Ta5NbC3 (P31m)

This crystal was derived from Nb2C (P-3m1) by replacing 83.3% of the Nb by Hf in an ordered pattern, then replacing Hf by Ta.

Method
The geometry is from r2SCAN (our DFT code, 500 eV cutoff) under symmetry constraints. Values from the hybrid HSE06 (our DFT code), PBEsol (our DFT code) and the machine-learned potential PET-OMAD-S follow a separate relaxation.

Computing times, on virtual CPUs of a shared AMD EPYC server
Method | k-points | One run
r2SCAN (our DFT code) | 6×7×7 | 68 s on 1 CPU
r2SCAN (VASP) | 6×7×7 | not given
PBEsol (our DFT code) | 6×7×7 | 49 s on 1 CPU
r2SCAN+D3(BJ)+SOC (our DFT code) | 6×7×7 | 2.6 min on 1 CPU
SCAN+rVV10 (VASP) | 6×7×7 | not given
HSE06 (our DFT code) | 6×7×7 | 87 s on 6 CPUs
PET-OMAD-S | n/a | under 1 s on 1 CPU
PBEsol+DMFT (w2dynamics) | 8×8×8 | not given
One run is the wall time to compute the 9-atom cell from scratch, at fixed geometry with those k-points, plus any analysis of its bands, orbitals and charges, which differs between methods. DMFT's k-points and times are for primitive cells, which can have fewer atoms, and one run covers its bands and all the iterations of its loop.

The formation energy's elemental references include diamond-cubic C. HSE06 tends to make a metal's bands too wide and its moments too large, so a GGA is often nearer to measurement. The density of states is a broadened average over interpolated bands, and can be 20% or more from the value at the Fermi level itself.

Structure
The crystal is trigonal, P31m (No. 157), with a = 5.394 Å, c = 4.948 Å. Its sites are C 3c (0, 0.3351, 0.999); Ta 3c (0, 0.6670, 0.747), 2b (1/3, 2/3, 0.254); Nb 1a (0, 0, 0.253).

Stability
At 0 K, PBEsol finds no imaginary vibration at the zone centre.

Properties
Formation energy (eV/atom): r2SCAN gives −0.713, HSE06 gives −0.771, PBEsol gives −0.646, PET-OMAD-S gives −0.635
Volume per atom (Å³): r2SCAN gives 13.85, HSE06 gives 13.76, PBEsol gives 13.64, PET-OMAD-S gives 13.63
Bulk modulus (GPa): PBEsol gives 267, PET-OMAD-S gives 223
Density of states at E_F (states/eV per atom): r2SCAN gives 0.24, HSE06 gives 0.21, PBEsol gives 0.26
Shear modulus (GPa): PBEsol gives 144, PET-OMAD-S gives 105
Debye temperature from elasticity (K): PBEsol gives 445, PET-OMAD-S gives 381
Highest phonon at Γ (cm⁻¹): PBEsol gives 683, PET-OMAD-S gives 689

It has no band gap in r2SCAN, and the states at the Fermi level are mainly Ta d. It has none in HSE06 either. Dynamical mean-field theory (PBEsol+DMFT in w2dynamics; U = 3 eV and J = 0.48 eV on Nb d) describes the paramagnet at 600 K. Such results depend on U and J. The paramagnet is a Fermi liquid. It has a mass enhancement of 1.0 and no large unscreened d moment.